Relaxed structures: CeCoSn

The amount of Bi in CeCoSn was varied, by putting it in place of one Sn atom in cells of 24 and 12 atoms. In each cell the atoms and the lattice relaxed.

Bi substituting for Sn in CeCoSn (P4/nmm), 12.5% Bi, spin-polarized, relaxed in PBEsol (VASP):
{"group": "I4mm", "cell": {"a": 8.863, "c": 13.295}, "sites": [["Bi", "2a", 0, 0, 0.3858], ["Ce", "2a", 0, 0, 0.1383], ["Ce", "2a", 0, 0, 0.6407], ["Ce", "4b", 0, 0.5, 0.1403], ["Ce", "8c", 0.2481, 0.2481, 0.8599], ["Co", "8d", 0, 0.2508, 0.9993], ["Co", "8d", 0, 0.2557, 0.5022], ["Sn", "2a", 0, 0, 0.8912], ["Sn", "4b", 0, 0.5, 0.3895], ["Sn", "8c", 0.2497, 0.2497, 0.1098]]}
